MoCu2 (C2/c)

This crystal was derived from MoNi2 (C2/c) by replacing Ni by Cu.

We optimised the atoms and lattice with plane-wave PBEsol, keeping the symmetry. For comparison we relaxed it with the machine-learned potential MACE-MPA-0.

Computing times, on virtual CPUs of a shared AMD EPYC server
Method | k-points | One run
PBEsol | 11×11×10 | 1.7 min on 1 CPU
r2SCAN+rVV10 | 11×11×10 | 83 s on 1 CPU
HSE06 | 9×9×8 | 58 s on 8 CPUs
MACE-MPA-0 | n/a | under 1 s on 1 CPU
One run is the wall time to compute the 6-atom cell from scratch, at fixed geometry with those k-points, plus any analysis of its bands, orbitals and charges, which differs between methods.

The plasma energy is the unscreened one, from the bands' slopes on the Fermi surface, which was sampled on a fine grid of its own, and not on the k-mesh. It is not the plasmon's energy, which is shifted by transitions between bands. Among metals that have been measured, Drude fits to optical data mostly come within 10% of such values for simple and noble metals. They are up to about 40% lower for transition metals and their compounds, and lower still for strongly correlated ones. The mean over directions is a root mean square. The resistivity is only the part that phonons cause in a perfect, ordered crystal, by the Boltzmann equation with harmonic phonons and no thermal expansion. In tests, half of 74 compounds measured 1.1 to 2 times r2SCAN's value, or 1.2 to 2.1 times PBEsol's, in part from their defects. A quarter measured more, carbides often several times as much, and a few about a third less than was computed. The mean over directions is the inverse of the mean conductivity, and is near a polycrystal's value.

Property | Method and value
Formation energy (eV/atom) | PBEsol gives 0.290, MACE-MPA-0 gives 0.292
Volume per atom (Å³) | PBEsol gives 12.80, MACE-MPA-0 gives 13.30
Resistivity from phonons at 300 K (mean over directions), in μΩ cm | PBEsol gives 45.3
Drude plasma energy (mean over directions), in eV | PBEsol gives 3.51

It has no band gap in PBEsol, and the states at the Fermi level are mainly Mo d. It has none in HSE06 either.

At 0 K, PBEsol finds no imaginary vibration in a supercell of 288 atoms, though MACE-MPA-0 finds a vibration that is very soft or unstable. In PBEsol it is unstable against its elements.

The crystal is monoclinic (C2/c). Its primitive cell in fractional coordinates:
a, b, c = 4.492, 4.492, 4.627 Å; α, β, γ = 109.1°, 109.1°, 62.98°
Cu 0.7619 0.5742 0.7823
Cu 0.2381 0.4258 0.2177
Cu 0.4258 0.2381 0.7177
Cu 0.5742 0.7619 0.2823
Mo 0.8878 0.1122 0.25
Mo 0.1122 0.8878 0.75